Tetragonal LiNaCl2 from first principles

LiNaCl2 was built from LiAgCl2 (I-42d) by replacing Ag by Na.

The geometry is from r2SCAN (our DFT code, 500 eV cutoff) under symmetry constraints. Single-point runs followed with the hybrid HSE06 (VASP) and AM05+SOC (VASP). Values from PBEsol (our DFT code) follow a separate relaxation.

Computing times, on virtual CPUs of a shared AMD EPYC server
Method | k-points | One run
r2SCAN (our DFT code) | 6×6×6 | 43 s on 1 CPU
PBEsol (our DFT code) | 6×6×6 | 19 s on 1 CPU
AM05+SOC (VASP) | 6×6×6 | not given
TASK (VASP) | 6×6×6 | not given
HSE06 (VASP) | 4×4×4 | not given
PBE0 (our DFT code) | 4×4×4 | 90 s on 1 CPU
HSE06+BSE (VASP) | 6×6×6 | not given
One run is the wall time to compute the 8-atom cell from scratch, at fixed geometry with those k-points, plus any analysis of its bands, orbitals and charges, which differs between methods. The time of a method with +BSE in its name includes its semilocal bands and screening, but not the run whose gap it borrows.

The crystal is tetragonal (I-42d). Its primitive cell in POSCAR format:
LiNaCl2
1.0
-3.0022 3.0022 5.3967
3.0022 -3.0022 5.3967
3.0022 3.0022 -5.3967
Li Cl Na
2 4 2
Direct
0.75 0.25 0.5
0 0 0
0.6671 0.625 0.5421
0.375 0.9171 0.0421
0.0829 0.125 0.4579
0.875 0.3329 0.9579
0.25 0.75 0.5
0.5 0.5 0

Na has 4 Cl at 2.67 Å; Li has 4 Cl at 2.37 Å.

Band gap (eV): r2SCAN gives 5.87, HSE06 gives 6.58, PBEsol gives 5.12, AM05+SOC gives 5.30
Formation energy (eV/atom): r2SCAN gives −2.023, PBEsol gives −1.810
Volume per atom (Å³): r2SCAN gives 24.32, PBEsol gives 24.17
Mean static permittivity: r2SCAN gives 4.1, PBEsol gives 4.3
Bulk modulus (GPa): PBEsol gives 20
Harmonic-mean electron mass (m_e): r2SCAN gives 0.489, PBEsol gives 0.480

In r2SCAN the gap is direct; the valence edge is mainly Cl p; the conduction edge is mainly Na s, Li s and Cl s. TASK in the program VASP disagrees on the band gap, giving 8.88 eV. r2SCAN+D3(BJ) in our DFT code has no result, as it relaxes the crystal to another structure. Excitons were added by the Bethe-Salpeter equation (HSE06+BSE, in VASP), on r2SCAN bands moved rigidly to the gap of HSE06. In tests, such excitons' binding energies lay 10 to 90% above those of published calculations. The ions are held still. In a polar crystal their screening weakens the real binding, at times severalfold if it is well under 1 eV. The equation's k-mesh and limited bands can put its refractive index 5% off, or 10% near the absorption edge. HSE06's gap is often 1 to 3 eV too narrow in a wide-gap crystal, and about 1 eV in a thin film, which puts the excitons too low by as much, and an index up to 15% too high. In HSE06+BSE, the lowest direct exciton's binding energy is 1.28 eV, the lowest bright exciton's energy is 5.30 eV and the mean refractive index at 589 nm is 1.63. The binding energy counts from the smallest direct gap, and that exciton is bright.

At 0 K, r2SCAN finds no imaginary vibration at the zone centre.